Relaxed structures: CoCu2In2

In CoCu2In2 at 16 GPa, every In atom was replaced by Pd, Ag or Sn. Each began in the structure of CoCu2In2, and the atoms and the lattice relaxed at 16 GPa within its symmetry.

CoCu2In2 (P3m1), at 16 GPa, spin-polarized, relaxed in r2SCAN (our DFT code):
{"group": "P3m1", "cell": {"a": 3.997, "c": 5.274}, "sites": [["Co", "1b", "1/3", "2/3", 0.131], ["Cu", "1a", 0, 0, 0.0088], ["Cu", "1c", "2/3", "1/3", 0.866], ["In", "1b", "1/3", "2/3", 0.6486], ["In", "1c", "2/3", "1/3", 0.3456]]}

CoCu2In2 (P3m1), at 16 GPa, spin-polarized, relaxed in LDA (VASP):
{"group": "P3m1", "cell": {"a": 3.956, "c": 5.127}, "sites": [["Co", "1b", "1/3", "2/3", 0.1363], ["Cu", "1a", 0, 0, 0.0061], ["Cu", "1c", "2/3", "1/3", 0.8639], ["In", "1b", "1/3", "2/3", 0.6505], ["In", "1c", "2/3", "1/3", 0.3432]]}

CoCu2In2 (P3m1), at 16 GPa, spin-polarized, relaxed in r2SCAN+rVV10 (our DFT code):
{"group": "P3m1", "cell": {"a": 3.983, "c": 5.257}, "sites": [["Co", "1b", "1/3", "2/3", 0.1311], ["Cu", "1a", 0, 0, 0.0086], ["Cu", "1c", "2/3", "1/3", 0.8659], ["In", "1b", "1/3", "2/3", 0.6485], ["In", "1c", "2/3", "1/3", 0.3459]]}

CoCu2In2 (P3m1), at 16 GPa, spin-polarized, relaxed in mBEEF (VASP):
{"group": "P3m1", "cell": {"a": 3.982, "c": 5.268}, "sites": [["Co", "1b", "1/3", "2/3", 0.1321], ["Cu", "1a", 0, 0, 0.0077], ["Cu", "1c", "2/3", "1/3", 0.8658], ["In", "1b", "1/3", "2/3", 0.6489], ["In", "1c", "2/3", "1/3", 0.3455]]}

CoCu2In2 (P3m1), at 16 GPa, spin-polarized, relaxed in HISS (our DFT code):
{"group": "P3m1", "cell": {"a": 4.03, "c": 5.302}, "sites": [["Co", "1b", "1/3", "2/3", 0.1299], ["Cu", "1a", 0, 0, 0.0078], ["Cu", "1c", "2/3", "1/3", 0.8665], ["In", "1b", "1/3", "2/3", 0.6481], ["In", "1c", "2/3", "1/3", 0.3476]]}

CoCu2In2 (P3m1), at 16 GPa, spin-polarized, relaxed in HSE06 (our DFT code):
{"group": "P3m1", "cell": {"a": 4.017, "c": 5.333}, "sites": [["Co", "1b", "1/3", "2/3", 0.1305], ["Cu", "1a", 0, 0, 0.0074], ["Cu", "1c", "2/3", "1/3", 0.8669], ["In", "1b", "1/3", "2/3", 0.6484], ["In", "1c", "2/3", "1/3", 0.3468]]}

CoCu2Pd2 (P3m1), at 16 GPa, spin-polarized, relaxed in r2SCAN (our DFT code):
{"group": "P3m1", "cell": {"a": 3.897, "c": 4.949}, "sites": [["Co", "1b", "1/3", "2/3", 0.1485], ["Cu", "1a", 0, 0, 0.9936], ["Cu", "1c", "2/3", "1/3", 0.8558], ["Pd", "1b", "1/3", "2/3", 0.6478], ["Pd", "1c", "2/3", "1/3", 0.3543]]}

CoCu2Pd2 (P3m1), at 16 GPa, spin-polarized, relaxed in PBEsol (our DFT code):
{"group": "P3m1", "cell": {"a": 3.859, "c": 4.921}, "sites": [["Co", "1b", "1/3", "2/3", 0.1458], ["Cu", "1a", 0, 0, 0.9942], ["Cu", "1c", "2/3", "1/3", 0.8591], ["Pd", "1b", "1/3", "2/3", 0.6452], ["Pd", "1c", "2/3", "1/3", 0.3557]]}

CoCu2Pd2 (P3m1), at 16 GPa, spin-polarized, relaxed in r2SCAN+rVV10 (our DFT code):
{"group": "P3m1", "cell": {"a": 3.883, "c": 4.935}, "sites": [["Co", "1b", "1/3", "2/3", 0.1482], ["Cu", "1a", 0, 0, 0.9936], ["Cu", "1c", "2/3", "1/3", 0.8559], ["Pd", "1b", "1/3", "2/3", 0.6475], ["Pd", "1c", "2/3", "1/3", 0.3547]]}

CoCu2Pd2 (P3m1), at 16 GPa, spin-polarized, relaxed in mBEEF (VASP):
{"group": "P3m1", "cell": {"a": 3.891, "c": 4.926}, "sites": [["Co", "1b", "1/3", "2/3", 0.1485], ["Cu", "1a", 0, 0, 0.9932], ["Cu", "1c", "2/3", "1/3", 0.8555], ["Pd", "1b", "1/3", "2/3", 0.6482], ["Pd", "1c", "2/3", "1/3", 0.3546]]}

CoCu2Pd2 (P3m1), at 16 GPa, spin-polarized, relaxed in HISS (our DFT code):
{"group": "P3m1", "cell": {"a": 3.931, "c": 4.962}, "sites": [["Co", "1b", "1/3", "2/3", 0.1541], ["Cu", "1a", 0, 0, 0.986], ["Cu", "1c", "2/3", "1/3", 0.8544], ["Pd", "1b", "1/3", "2/3", 0.6517], ["Pd", "1c", "2/3", "1/3", 0.3538]]}

CoCu2Ag2 (P3m1), at 16 GPa, spin-polarized, relaxed in r2SCAN (our DFT code):
{"group": "P3m1", "cell": {"a": 3.928, "c": 5.149}, "sites": [["Ag", "1b", "1/3", "2/3", 0.6412], ["Ag", "1c", "2/3", "1/3", 0.3612], ["Co", "1b", "1/3", "2/3", 0.1336], ["Cu", "1a", 0, 0, 0.9965], ["Cu", "1c", "2/3", "1/3", 0.8675]]}

CoCu2Ag2 (P3m1), at 16 GPa, spin-polarized, relaxed in PBEsol (our DFT code):
{"group": "P3m1", "cell": {"a": 3.881, "c": 5.094}, "sites": [["Ag", "1b", "1/3", "2/3", 0.6341], ["Ag", "1c", "2/3", "1/3", 0.3582], ["Co", "1b", "1/3", "2/3", 0.1247], ["Cu", "1a", 0, 0, 0.0149], ["Cu", "1c", "2/3", "1/3", 0.8681]]}

CoCu2Ag2 (P3m1), at 16 GPa, spin-polarized, relaxed in r2SCAN+rVV10 (our DFT code):
{"group": "P3m1", "cell": {"a": 3.913, "c": 5.13}, "sites": [["Ag", "1b", "1/3", "2/3", 0.6411], ["Ag", "1c", "2/3", "1/3", 0.3613], ["Co", "1b", "1/3", "2/3", 0.1339], ["Cu", "1a", 0, 0, 0.9965], ["Cu", "1c", "2/3", "1/3", 0.8672]]}

CoCu2Ag2 (P3m1), at 16 GPa, spin-polarized, relaxed in HISS (our DFT code):
{"group": "P3m1", "cell": {"a": 3.971, "c": 5.188}, "sites": [["Ag", "1b", "1/3", "2/3", 0.6451], ["Ag", "1c", "2/3", "1/3", 0.3616], ["Co", "1b", "1/3", "2/3", 0.1392], ["Cu", "1a", 0, 0, 0.9882], ["Cu", "1c", "2/3", "1/3", 0.8659]]}

CoCu2Sn2 (P3m1), at 16 GPa, relaxed in r2SCAN (our DFT code):
{"group": "P3m1", "cell": {"a": 4.073, "c": 5.091}, "sites": [["Co", "1b", "1/3", "2/3", 0.1567], ["Cu", "1a", 0, 0, 0.0044], ["Cu", "1c", "2/3", "1/3", 0.8468], ["Sn", "1b", "1/3", "2/3", 0.6638], ["Sn", "1c", "2/3", "1/3", 0.3284]]}

CoCu2Sn2 (P3m1), at 16 GPa, relaxed in PBEsol (our DFT code):
{"group": "P3m1", "cell": {"a": 4.053, "c": 5.079}, "sites": [["Co", "1b", "1/3", "2/3", 0.1559], ["Cu", "1a", 0, 0, 0.0037], ["Cu", "1c", "2/3", "1/3", 0.8477], ["Sn", "1b", "1/3", "2/3", 0.6635], ["Sn", "1c", "2/3", "1/3", 0.3291]]}

CoCu2Sn2 (P3m1), at 16 GPa, relaxed in LDA (VASP):
{"group": "P3m1", "cell": {"a": 4.025, "c": 5.053}, "sites": [["Co", "1b", "1/3", "2/3", 0.1565], ["Cu", "1a", 0, 0, 0.0034], ["Cu", "1c", "2/3", "1/3", 0.8476], ["Sn", "1b", "1/3", "2/3", 0.6651], ["Sn", "1c", "2/3", "1/3", 0.3275]]}

CoCu2Sn2 (P3m1), at 16 GPa, relaxed in r2SCAN+rVV10 (our DFT code):
{"group": "P3m1", "cell": {"a": 4.058, "c": 5.08}, "sites": [["Co", "1b", "1/3", "2/3", 0.1565], ["Cu", "1a", 0, 0, 0.0038], ["Cu", "1c", "2/3", "1/3", 0.8473], ["Sn", "1b", "1/3", "2/3", 0.6637], ["Sn", "1c", "2/3", "1/3", 0.3288]]}

CoCu2Sn2 (P3m1), at 16 GPa, relaxed in HISS (our DFT code):
{"group": "P3m1", "cell": {"a": 4.075, "c": 5.036}, "sites": [["Co", "1b", "1/3", "2/3", 0.1591], ["Cu", "1a", 0, 0, 0.0038], ["Cu", "1c", "2/3", "1/3", 0.8462], ["Sn", "1b", "1/3", "2/3", 0.6627], ["Sn", "1c", "2/3", "1/3", 0.3281]]}

CoCu2Sn2 (P3m1), at 16 GPa, relaxed in HSE06 (our DFT code):
{"group": "P3m1", "cell": {"a": 4.083, "c": 5.07}, "sites": [["Co", "1b", "1/3", "2/3", 0.1587], ["Cu", "1a", 0, 0, 0.004], ["Cu", "1c", "2/3", "1/3", 0.8463], ["Sn", "1b", "1/3", "2/3", 0.663], ["Sn", "1c", "2/3", "1/3", 0.328]]}
